Relaxed structures: CaPtSb

In CaPtSb, one Sb atom in 8 was replaced by Si or Bi. All runs used one cell of 24 atoms, in which the atoms and the lattice relaxed.

CaPtSb (Pnma), relaxed in r2SCAN:
{"group": "Pnma", "cell": {"a": 7.392, "b": 4.589, "c": 7.904}, "sites": [["Ca", "4c", 0.008, 0.75, 0.1967], ["Pt", "4c", 0.1954, 0.25, 0.4145], ["Sb", "4c", 0.1864, 0.75, 0.5912]]}

CaPtSb (Pnma), relaxed in PBEsol:
{"group": "Pnma", "cell": {"a": 7.304, "b": 4.562, "c": 7.859}, "sites": [["Ca", "4c", 0.0078, 0.75, 0.1963], ["Pt", "4c", 0.1962, 0.25, 0.414], ["Sb", "4c", 0.1856, 0.75, 0.5907]]}

CaPtSb (Pnma), relaxed in HSE06:
{"group": "Pnma", "cell": {"a": 7.38, "b": 4.585, "c": 7.896}, "sites": [["Ca", "4c", 0.0074, 0.75, 0.1969], ["Pt", "4c", 0.1942, 0.25, 0.415], ["Sb", "4c", 0.1862, 0.75, 0.591]]}

CaPtSb (Pnma), relaxed in HSEsol:
{"group": "Pnma", "cell": {"a": 7.299, "b": 4.547, "c": 7.829}, "sites": [["Ca", "4c", 0.0074, 0.75, 0.1969], ["Pt", "4c", 0.1946, 0.25, 0.4146], ["Sb", "4c", 0.186, 0.75, 0.5908]]}

Si substituting for Sb in CaPtSb (Pnma), 1 in 8, relaxed in r2SCAN:
24
Lattice="-7.3639 4.5644 -0.0076 7.3639 4.5644 0.0076 -0.0083 4.5644 -7.8324" pbc="T T T"
Sb -2.283 5.706 -7.154
Pt 2.279 10.27 -7.155
Pt 2.345 5.706 -7.149
Si -2.354 10.27 -7.125
Ca -0.094 8.02 -6.286
Ca -0.094 12.52 -6.286
Ca -3.705 8.011 -5.483
Ca 3.659 7.964 -5.476
Pt -1.562 10.27 -4.817
Pt -1.423 5.706 -4.596
Sb 1.386 5.706 -4.63
Sb 1.348 10.27 -4.648
Pt 1.436 3.412 -3.263
Pt 1.436 7.999 -3.263
Sb -1.393 3.404 -3.189
Sb -1.393 8.007 -3.189
Ca -3.606 5.706 -2.376
Ca 3.729 5.706 -2.373
Ca 0.081 1.141 -1.538
Ca 0.01 5.705 -1.491
Sb 2.296 3.423 -0.71
Sb 2.296 7.988 -0.71
Pt -2.247 3.64 -0.541
Pt -2.247 7.771 -0.541

Si substituting for Sb in CaPtSb (Pnma), 1 in 8, relaxed in PBEsol:
24
Lattice="-7.2707 4.537 -0.01 7.2707 4.537 0.01 -0.0107 4.537 -7.7892" pbc="T T T"
Sb -2.263 5.671 -7.124
Pt 2.322 5.671 -7.109
Si -2.34 10.208 -7.091
Pt 2.232 10.208 -7.108
Ca -0.093 7.971 -6.256
Ca -0.093 12.445 -6.256
Ca -3.66 7.958 -5.451
Ca 3.611 7.922 -5.441
Pt -1.542 10.208 -4.78
Pt -1.418 5.671 -4.575
Sb 1.362 5.671 -4.603
Sb 1.312 10.208 -4.611
Sb -1.369 3.381 -3.176
Pt 1.424 3.395 -3.235
Pt 1.424 7.947 -3.235
Sb -1.369 7.962 -3.176
Ca -3.563 5.671 -2.368
Ca 3.681 5.671 -2.365
Ca 0.078 1.134 -1.522
Ca 0.006 5.671 -1.478
Sb 2.276 3.405 -0.701
Sb 2.276 7.937 -0.701
Pt -2.211 3.6 -0.554
Pt -2.211 7.743 -0.554

Si substituting for Sb in CaPtSb (Pnma), 1 in 8, relaxed in HSE06:
24
Lattice="-7.3476 4.561 -0.0042 7.3476 4.561 0.0042 -0.0046 4.561 -7.8248" pbc="T T T"
Pt 2.332 5.701 -7.151
Sb -2.282 5.701 -7.142
Si -2.328 10.262 -7.122
Pt 2.276 10.262 -7.145
Ca -0.08 8.007 -6.283
Ca -0.08 12.518 -6.283
Ca -3.693 8.005 -5.478
Ca 3.654 7.959 -5.474
Pt -1.545 10.262 -4.798
Pt -1.406 5.701 -4.588
Sb 1.391 5.701 -4.621
Sb 1.331 10.262 -4.64
Pt 1.427 3.41 -3.262
Pt 1.427 7.993 -3.262
Sb -1.383 3.403 -3.188
Sb -1.383 8 -3.188
Ca -3.607 5.701 -2.375
Ca 3.723 5.701 -2.367
Ca 0.072 1.14 -1.536
Ca 0.016 5.701 -1.495
Sb 2.298 3.422 -0.709
Sb 2.298 7.981 -0.709
Pt -2.257 3.632 -0.54
Pt -2.257 7.771 -0.54

Si substituting for Sb in CaPtSb (Pnma), 1 in 8, relaxed in HSEsol:
24
Lattice="-7.2684 4.522 -0.0056 7.2684 4.522 0.0056 -0.0061 4.522 -7.7581" pbc="T T T"
Sb -2.259 5.652 -7.084
Pt 2.313 5.652 -7.089
Si -2.308 10.174 -7.06
Pt 2.246 10.174 -7.083
Ca -0.08 7.939 -6.23
Ca -0.08 12.41 -6.23
Ca -3.655 7.933 -5.431
Ca 3.613 7.894 -5.426
Pt -1.526 10.174 -4.743
Pt -1.394 5.652 -4.551
Sb 1.376 5.652 -4.583
Sb 1.313 10.174 -4.598
Sb -1.369 3.374 -3.161
Pt 1.41 3.382 -3.231
Sb -1.369 7.931 -3.161
Pt 1.41 7.923 -3.231
Ca -3.57 5.652 -2.357
Ca 3.681 5.652 -2.348
Ca 0.07 1.131 -1.52
Ca 0.015 5.652 -1.481
Sb 2.275 3.393 -0.703
Sb 2.275 7.912 -0.703
Pt -2.229 3.589 -0.545
Pt -2.229 7.716 -0.545

Bi substituting for Sb in CaPtSb (Pnma), 1 in 8, relaxed in r2SCAN:
24
Lattice="-7.4074 4.6041 0.0041 7.4074 4.6041 -0.0041 0.0044 4.6041 -7.9321" pbc="T T T"
Pt 2.193 5.755 -7.264
Pt 2.241 10.359 -7.257
Sb -2.334 5.755 -7.192
Bi -2.289 10.359 -7.206
Ca -0.042 8.036 -6.37
Ca -0.042 12.683 -6.37
Ca -3.774 8.051 -5.52
Ca 3.634 8.064 -5.524
Sb 1.384 5.755 -4.688
Sb 1.393 10.359 -4.688
Pt -1.453 5.755 -4.639
Pt -1.396 10.359 -4.558
Pt 1.456 3.453 -3.287
Pt 1.455 8.057 -3.287
Sb -1.371 3.466 -3.244
Sb -1.371 8.044 -3.244
Ca -3.651 5.755 -2.406
Ca 3.764 5.755 -2.413
Ca 0.051 1.151 -1.561
Ca 0.09 5.755 -1.582
Pt -2.271 3.382 -0.719
Sb 2.328 3.45 -0.724
Pt -2.271 8.128 -0.719
Sb 2.328 8.06 -0.724

Bi substituting for Sb in CaPtSb (Pnma), 1 in 8, relaxed in PBEsol:
24
Lattice="-7.3188 4.577 0.0051 7.3188 4.577 -0.0051 0.0055 4.577 -7.8886" pbc="T T T"
Sb -2.313 5.721 -7.156
Pt 2.163 5.721 -7.219
Bi -2.268 10.298 -7.17
Pt 2.211 10.298 -7.215
Ca -0.04 7.989 -6.339
Ca -0.04 12.608 -6.339
Ca -3.726 8.003 -5.484
Ca 3.593 8.017 -5.489
Sb 1.362 5.721 -4.658
Sb 1.373 10.298 -4.659
Pt -1.44 5.721 -4.618
Pt -1.388 10.298 -4.541
Pt 1.444 3.432 -3.266
Pt 1.444 8.01 -3.266
Sb -1.348 3.446 -3.23
Sb -1.348 7.996 -3.23
Ca -3.607 5.721 -2.396
Ca 3.718 5.721 -2.403
Ca 0.088 5.721 -1.571
Ca 0.049 1.144 -1.55
Pt -2.235 3.365 -0.717
Sb 2.305 3.429 -0.716
Sb 2.305 8.013 -0.716
Pt -2.235 8.077 -0.717

Bi substituting for Sb in CaPtSb (Pnma), 1 in 8, relaxed in HSE06:
24
Lattice="-7.3956 4.6007 0.0037 7.3956 4.6007 -0.0037 0.004 4.6007 -7.9226" pbc="T T T"
Pt 2.2 5.751 -7.254
Pt 2.246 10.352 -7.252
Sb -2.333 5.751 -7.187
Bi -2.287 10.352 -7.199
Ca -0.038 8.031 -6.361
Ca -0.038 12.672 -6.361
Ca -3.765 8.045 -5.515
Ca 3.631 8.058 -5.518
Sb 1.376 5.751 -4.68
Sb 1.39 10.352 -4.681
Pt -1.444 5.751 -4.632
Pt -1.384 10.352 -4.551
Pt 1.445 3.449 -3.286
Pt 1.445 8.052 -3.286
Sb -1.368 3.464 -3.242
Sb -1.368 8.038 -3.242
Ca -3.649 5.751 -2.402
Ca 3.751 5.751 -2.409
Ca 0.049 1.15 -1.56
Ca 0.085 5.751 -1.582
Pt -2.274 3.381 -0.714
Sb 2.326 3.447 -0.721
Pt -2.274 8.12 -0.714
Sb 2.326 8.055 -0.721

Bi substituting for Sb in CaPtSb (Pnma), 1 in 8, relaxed in HSEsol:
24
Lattice="-7.3125 4.5618 0.0039 7.3125 4.5618 -0.0039 0.0042 4.5618 -7.856" pbc="T T T"
Pt 2.175 5.702 -7.19
Pt 2.218 10.264 -7.188
Sb -2.308 5.702 -7.128
Bi -2.263 10.264 -7.141
Ca -0.037 7.964 -6.308
Ca -0.037 12.564 -6.308
Ca -3.721 7.978 -5.467
Ca 3.592 7.988 -5.471
Pt -1.429 5.702 -4.596
Sb 1.359 5.702 -4.639
Sb 1.375 10.264 -4.64
Pt -1.374 10.264 -4.519
Pt 1.431 3.42 -3.256
Pt 1.431 7.985 -3.256
Sb -1.351 3.434 -3.217
Sb -1.351 7.971 -3.217
Ca -3.608 5.702 -2.381
Ca 3.709 5.702 -2.389
Ca 0.083 5.702 -1.568
Ca 0.048 1.14 -1.546
Pt -2.245 3.355 -0.709
Sb 2.301 3.418 -0.714
Pt -2.245 8.049 -0.709
Sb 2.301 7.986 -0.714
